Relaxed structures: Cs2FeBrF6

In Cs2FeBrF6, the spins of the Fe atoms were started parallel, alternating in sign from one plane of Fe to the next, or absent. Indices refer to the conventional cell of the ordered crystal (I4/mmm). The atoms, the lattice and the sizes of the moments relaxed in each state.

Cs2FeBrF6 (I4/mmm), spins ferromagnetic, unstable to distortion according to a learned potential, relaxed in r2SCAN (VASP) (doubtful: the cells may differ in a second way, such as a distortion that only some of them made, so their differences needn't come from the stated change):
{"group": "I4/mmm", "cell": {"a": 7.033, "c": 8.061}, "sites": [["Br", "2b", 0, 0, 0.5], ["Cs", "4d", 0, 0.5, 0.25], ["F", "4e", 0, 0, 0.2533], ["F", "8h", 0.1898, 0.1898, 0], ["Fe", "2a", 0, 0, 0]]}

Cs2FeBrF6 (I4/mmm), spins ferromagnetic, unstable to distortion according to a learned potential, relaxed in PBEsol (GPAW) (doubtful: the cells may differ in a second way, such as a distortion that only some of them made, so their differences needn't come from the stated change):
{"group": "I4/mmm", "cell": {"a": 7.007, "c": 8.083}, "sites": [["Br", "2b", 0, 0, 0.5], ["Cs", "4d", 0, 0.5, 0.25], ["F", "4e", 0, 0, 0.2531], ["F", "8h", 0.192, 0.192, 0], ["Fe", "2a", 0, 0, 0]]}

Cs2FeBrF6 (I4/mmm), spins ferromagnetic, unstable to distortion according to a learned potential, relaxed in LDA+U (Quantum ESPRESSO) (doubtful: the cells may differ in a second way, such as a distortion that only some of them made, so their differences needn't come from the stated change):
{"group": "I4/mmm", "cell": {"a": 6.792, "c": 7.926}, "sites": [["Br", "2b", 0, 0, 0.5], ["Cs", "4d", 0, 0.5, 0.25], ["F", "4e", 0, 0, 0.2521], ["F", "8h", 0.1955, 0.1955, 0], ["Fe", "2a", 0, 0, 0]]}

Cs2FeBrF6 (I4/mmm), spins alternating (001) planes, relaxed in r2SCAN (VASP) (doubtful: the cells may differ in a second way, such as a distortion that only some of them made, so their differences needn't come from the stated change):
{"group": "I4/mmm", "cell": {"a": 7.031, "c": 8.062}, "sites": [["Br", "2b", 0, 0, 0.5], ["Cs", "4d", 0, 0.5, 0.25], ["F", "4e", 0, 0, 0.2533], ["F", "8h", 0.1899, 0.1899, 0], ["Fe", "2a", 0, 0, 0]]}

Cs2FeBrF6 (I4/mmm), spins alternating (001) planes, relaxed in PBEsol (GPAW) (doubtful: the cells may differ in a second way, such as a distortion that only some of them made, so their differences needn't come from the stated change):
{"group": "I4/mmm", "cell": {"a": 7.008, "c": 8.084}, "sites": [["Br", "2b", 0, 0, 0.5], ["Cs", "4d", 0, 0.5, 0.25], ["F", "4e", 0, 0, 0.2532], ["F", "8h", 0.1919, 0.1919, 0], ["Fe", "2a", 0, 0, 0]]}

Cs2FeBrF6 (I4/mmm), spins alternating (001) planes, relaxed in LDA+U (SIESTA) (doubtful: the cells may differ in a second way, such as a distortion that only some of them made, so their differences needn't come from the stated change):
{"group": "I4/mmm", "cell": {"a": 6.68, "c": 7.921}, "sites": [["Br", "2b", 0, 0, 0.5], ["Cs", "4d", 0, 0.5, 0.25], ["F", "4e", 0, 0, 0.2503], ["F", "8h", 0.1987, 0.1987, 0], ["Fe", "2a", 0, 0, 0]]}

Cs2FeBrF6 (started in I4/mmm), spins alternating (110) planes, relaxed in r2SCAN (VASP) (doubtful: the cells may differ in a second way, such as a distortion that only some of them made, so their differences needn't come from the stated change):
{"group": "Fmmm", "cell": {"a": 8.061, "b": 9.943, "c": 9.947}, "sites": [["Br", "4b", 0, 0, 0.5], ["Cs", "8f", 0.25, 0.25, 0.25], ["F", "8g", 0.2467, 0, 0.5], ["F", "8h", 0, 0.1899, 0], ["F", "8i", 0, 0, 0.1898], ["Fe", "4a", 0, 0, 0]]}

Cs2FeBrF6 (started in I4/mmm), spins alternating (110) planes, relaxed in PBEsol (GPAW) (doubtful: the cells may differ in a second way, such as a distortion that only some of them made, so their differences needn't come from the stated change):
{"group": "Fmmm", "cell": {"a": 8.083, "b": 9.908, "c": 9.91}, "sites": [["Br", "4b", 0, 0, 0.5], ["Cs", "8f", 0.25, 0.25, 0.25], ["F", "8g", 0.2468, 0, 0.5], ["F", "8h", 0, 0.192, 0], ["F", "8i", 0, 0, 0.192], ["Fe", "4a", 0, 0, 0]]}

Cs2FeBrF6 (started in I4/mmm), spins alternating (110) planes, relaxed in LDA+U (SIESTA) (doubtful: the cells may differ in a second way, such as a distortion that only some of them made, so their differences needn't come from the stated change):
{"group": "Fmmm", "cell": {"a": 7.919, "b": 9.442, "c": 9.448}, "sites": [["Br", "4b", 0, 0, 0.5], ["Cs", "8f", 0.25, 0.25, 0.25], ["F", "8g", 0.2497, 0, 0.5], ["F", "8h", 0, 0.1987, 0], ["F", "8i", 0, 0, 0.1987], ["Fe", "4a", 0, 0, 0]]}

Cs2FeBrF6 (started in I4/mmm), spins alternating (101) planes, relaxed in r2SCAN (VASP) (doubtful: the cells may differ in a second way, such as a distortion that only some of them made, so their differences needn't come from the stated change):
{"group": "C2/m", "cell": {"a": 9.973, "b": 7.061, "c": 11.168, "beta": 93.51}, "sites": [["Br", "4i", 0.25, 0.5, 0.2499], ["Cs", "4i", 0.1215, 0.5, 0.8671], ["Cs", "4i", 0.1217, 0, 0.3673], ["F", "4i", 0.1775, 0.5, 0.4126], ["F", "4i", 0.1775, 0, 0.9127], ["F", "8j", 0.0768, 0.1878, 0.1035], ["F", "8j", 0.077, 0.3122, 0.6034], ["Fe", "2a", 0, 0, 0], ["Fe", "2d", 0, 0.5, 0.5]]}

Cs2FeBrF6 (started in I4/mmm), spins alternating (101) planes, relaxed in PBEsol (GPAW) (doubtful: the cells may differ in a second way, such as a distortion that only some of them made, so their differences needn't come from the stated change):
{"group": "C2/m", "cell": {"a": 9.967, "b": 7.093, "c": 11.083, "beta": 93.89}, "sites": [["Br", "4i", 0.2498, 0.5, 0.2495], ["Cs", "4i", 0.1184, 0, 0.3643], ["Cs", "4i", 0.1185, 0.5, 0.8636], ["F", "4i", 0.18, 0.5, 0.4146], ["F", "4i", 0.1808, 0, 0.9158], ["F", "8j", 0.0745, 0.1879, 0.1075], ["F", "8j", 0.0756, 0.3119, 0.6067], ["Fe", "2a", 0, 0, 0], ["Fe", "2d", 0, 0.5, 0.5]]}

Cs2FeBrF6 (started in I4/mmm), spins alternating (101) planes, relaxed in LDA+U (SIESTA) (doubtful: the cells may differ in a second way, such as a distortion that only some of them made, so their differences needn't come from the stated change):
{"group": "C2/m", "cell": {"a": 9.491, "b": 6.678, "c": 10.947, "beta": 94.16}, "sites": [["Br", "4i", 0.2499, 0.5, 0.2499], ["Cs", "4i", 0.122, 0.5, 0.8634], ["Cs", "4i", 0.1221, 0, 0.3634], ["F", "4i", 0.1859, 0.5, 0.4191], ["F", "4i", 0.1861, 0, 0.9193], ["F", "8j", 0.0815, 0.1964, 0.1061], ["F", "8j", 0.0816, 0.3036, 0.606], ["Fe", "2a", 0, 0, 0], ["Fe", "2d", 0, 0.5, 0.5]]}

Cs2FeBrF6 (I4/mmm), no spin, relaxed in r2SCAN (VASP) (doubtful: the cells may differ in a second way, such as a distortion that only some of them made, so their differences needn't come from the stated change):
{"group": "I4/mmm", "cell": {"a": 6.924, "c": 7.911}, "sites": [["Br", "2b", 0, 0, 0.5], ["Cs", "4d", 0, 0.5, 0.25], ["F", "4e", 0, 0, 0.2498], ["F", "8h", 0.1869, 0.1869, 0], ["Fe", "2a", 0, 0, 0]]}

Cs2FeBrF6 (I4/mmm), no spin, relaxed in PBEsol (GPAW) (doubtful: the cells may differ in a second way, such as a distortion that only some of them made, so their differences needn't come from the stated change):
{"group": "I4/mmm", "cell": {"a": 6.841, "c": 8.201}, "sites": [["Br", "2b", 0, 0, 0.5], ["Cs", "4d", 0, 0.5, 0.25], ["F", "4e", 0, 0, 0.2294], ["F", "8h", 0.1878, 0.1878, 0], ["Fe", "2a", 0, 0, 0]]}

Cs2FeBrF6 (I4/mmm), no spin, relaxed in LDA+U (Quantum ESPRESSO) (doubtful: the cells may differ in a second way, such as a distortion that only some of them made, so their differences needn't come from the stated change):
{"group": "I4/mmm", "cell": {"a": 6.669, "c": 7.764}, "sites": [["Br", "2b", 0, 0, 0.5], ["Cs", "4d", 0, 0.5, 0.25], ["F", "4e", 0, 0, 0.2481], ["F", "8h", 0.1916, 0.1916, 0], ["Fe", "2a", 0, 0, 0]]}
